Relaxed structures: Ni5AgIn9

Biaxial strain was applied to Ni5AgIn9 in the (0001) plane. Positive strain is tensile. The atoms and the rest of the lattice relaxed, so that the only stress is the imposed one.

Ni5AgIn9 (P31m), relaxed in PBEsol:
{"group": "P31m", "cell": {"a": 7.625, "c": 5.359}, "sites": [["Ag", "1a", 0, 0, 0.85], ["In", "1a", 0, 0, 0.3527], ["In", "2b", "1/3", "2/3", 0.3498], ["In", "3c", 0, 0.3439, 0.0149], ["In", "3c", 0, 0.6522, 0.6412], ["Ni", "2b", "1/3", "2/3", 0.8556], ["Ni", "3c", 0, 0.673, 0.1393]]}

Ni5AgIn9 (P31m), relaxed in HSE06:
{"group": "P31m", "cell": {"a": 7.664, "c": 5.402}, "sites": [["Ag", "1a", 0, 0, 0.8511], ["In", "1a", 0, 0, 0.3532], ["In", "2b", "1/3", "2/3", 0.3476], ["In", "3c", 0, 0.3452, 0.0155], ["In", "3c", 0, 0.6515, 0.6419], ["Ni", "2b", "1/3", "2/3", 0.8532], ["Ni", "3c", 0, 0.6739, 0.1406]]}

Ni5AgIn9 (P31m), -1% biaxial strain in the (0001) plane, relaxed in r2SCAN:
{"group": "P31m", "cell": {"a": 7.593, "c": 5.419}, "sites": [["Ag", "1a", 0, 0, 0.8469], ["In", "1a", 0, 0, 0.3509], ["In", "2b", "1/3", "2/3", 0.3485], ["In", "3c", 0, 0.3437, 0.0152], ["In", "3c", 0, 0.6514, 0.6423], ["Ni", "2b", "1/3", "2/3", 0.8541], ["Ni", "3c", 0, 0.6726, 0.1415]]}

Ni5AgIn9 (P31m), -1% biaxial strain in the (0001) plane, relaxed in PBEsol:
{"group": "P31m", "cell": {"a": 7.548, "c": 5.392}, "sites": [["Ag", "1a", 0, 0, 0.8487], ["In", "1a", 0, 0, 0.3526], ["In", "2b", "1/3", "2/3", 0.3492], ["In", "3c", 0, 0.3438, 0.0148], ["In", "3c", 0, 0.6519, 0.6415], ["Ni", "2b", "1/3", "2/3", 0.8548], ["Ni", "3c", 0, 0.673, 0.1406]]}

Ni5AgIn9 (P31m), -1% biaxial strain in the (0001) plane, relaxed in HSE06:
{"group": "P31m", "cell": {"a": 7.588, "c": 5.433}, "sites": [["Ag", "1a", 0, 0, 0.85], ["In", "1a", 0, 0, 0.3532], ["In", "2b", "1/3", "2/3", 0.3471], ["In", "3c", 0, 0.3451, 0.0153], ["In", "3c", 0, 0.6512, 0.6421], ["Ni", "2b", "1/3", "2/3", 0.8524], ["Ni", "3c", 0, 0.6739, 0.1419]]}

Ni5AgIn9 (P31m), +1% biaxial strain in the (0001) plane, relaxed in r2SCAN:
{"group": "P31m", "cell": {"a": 7.746, "c": 5.354}, "sites": [["Ag", "1a", 0, 0, 0.8494], ["In", "1a", 0, 0, 0.3513], ["In", "2b", "1/3", "2/3", 0.3498], ["In", "3c", 0, 0.344, 0.0155], ["In", "3c", 0, 0.6521, 0.6416], ["Ni", "2b", "1/3", "2/3", 0.8557], ["Ni", "3c", 0, 0.6726, 0.139]]}

Ni5AgIn9 (P31m), +1% biaxial strain in the (0001) plane, relaxed in PBEsol:
{"group": "P31m", "cell": {"a": 7.701, "c": 5.326}, "sites": [["Ag", "1a", 0, 0, 0.8514], ["In", "1a", 0, 0, 0.353], ["In", "2b", "1/3", "2/3", 0.3505], ["In", "3c", 0, 0.3441, 0.0149], ["In", "3c", 0, 0.6525, 0.6409], ["Ni", "2b", "1/3", "2/3", 0.8564], ["Ni", "3c", 0, 0.6731, 0.1382]]}

Ni5AgIn9 (P31m), +1% biaxial strain in the (0001) plane, relaxed in HSE06:
{"group": "P31m", "cell": {"a": 7.741, "c": 5.372}, "sites": [["Ag", "1a", 0, 0, 0.8522], ["In", "1a", 0, 0, 0.3535], ["In", "2b", "1/3", "2/3", 0.3482], ["In", "3c", 0, 0.3453, 0.0156], ["In", "3c", 0, 0.6518, 0.6416], ["Ni", "2b", "1/3", "2/3", 0.854], ["Ni", "3c", 0, 0.6739, 0.1394]]}

Ni5AgIn9 (P31m), +2% biaxial strain in the (0001) plane, relaxed in r2SCAN:
{"group": "P31m", "cell": {"a": 7.823, "c": 5.318}, "sites": [["Ag", "1a", 0, 0, 0.8507], ["In", "1a", 0, 0, 0.3517], ["In", "2b", "1/3", "2/3", 0.3505], ["In", "3c", 0, 0.3443, 0.0155], ["In", "3c", 0, 0.6524, 0.6411], ["Ni", "2b", "1/3", "2/3", 0.8564], ["Ni", "3c", 0, 0.6727, 0.138]]}

Ni5AgIn9 (P31m), +2% biaxial strain in the (0001) plane, relaxed in PBEsol:
{"group": "P31m", "cell": {"a": 7.777, "c": 5.291}, "sites": [["Ag", "1a", 0, 0, 0.8526], ["In", "1a", 0, 0, 0.3534], ["In", "2b", "1/3", "2/3", 0.3512], ["In", "3c", 0, 0.3443, 0.0149], ["In", "3c", 0, 0.6528, 0.6404], ["Ni", "2b", "1/3", "2/3", 0.8571], ["Ni", "3c", 0, 0.6732, 0.1372]]}

Ni5AgIn9 (P31m), +2% biaxial strain in the (0001) plane, relaxed in HSE06:
{"group": "P31m", "cell": {"a": 7.818, "c": 5.333}, "sites": [["Ag", "1a", 0, 0, 0.8534], ["In", "1a", 0, 0, 0.3538], ["In", "2b", "1/3", "2/3", 0.3488], ["In", "3c", 0, 0.3456, 0.0155], ["In", "3c", 0, 0.6521, 0.6413], ["Ni", "2b", "1/3", "2/3", 0.8545], ["Ni", "3c", 0, 0.674, 0.1385]]}

Ni5AgIn9 (P31m), +2% biaxial strain in the (0001) plane, other dimensions held, relaxed in r2SCAN:
{"group": "P31m", "cell": {"a": 7.823, "c": 5.386}, "sites": [["Ag", "1a", 0, 0, 0.8497], ["In", "1a", 0, 0, 0.351], ["In", "2b", "1/3", "2/3", 0.3496], ["In", "3c", 0, 0.3442, 0.0157], ["In", "3c", 0, 0.6519, 0.6418], ["Ni", "2b", "1/3", "2/3", 0.8565], ["Ni", "3c", 0, 0.6726, 0.1382]]}

Ni5AgIn9 (P31m), +2% biaxial strain in the (0001) plane, other dimensions held, relaxed in PBEsol:
{"group": "P31m", "cell": {"a": 7.777, "c": 5.359}, "sites": [["Ag", "1a", 0, 0, 0.8518], ["In", "1a", 0, 0, 0.3528], ["In", "2b", "1/3", "2/3", 0.3503], ["In", "3c", 0, 0.3442, 0.015], ["In", "3c", 0, 0.6524, 0.6411], ["Ni", "2b", "1/3", "2/3", 0.8572], ["Ni", "3c", 0, 0.6731, 0.1373]]}

Ni5AgIn9 (P31m), +2% biaxial strain in the (0001) plane, other dimensions held, relaxed in HSE06:
{"group": "P31m", "cell": {"a": 7.818, "c": 5.402}, "sites": [["Ag", "1a", 0, 0, 0.8527], ["In", "1a", 0, 0, 0.3533], ["In", "2b", "1/3", "2/3", 0.348], ["In", "3c", 0, 0.3456, 0.0158], ["In", "3c", 0, 0.6516, 0.6419], ["Ni", "2b", "1/3", "2/3", 0.8546], ["Ni", "3c", 0, 0.6739, 0.1387]]}
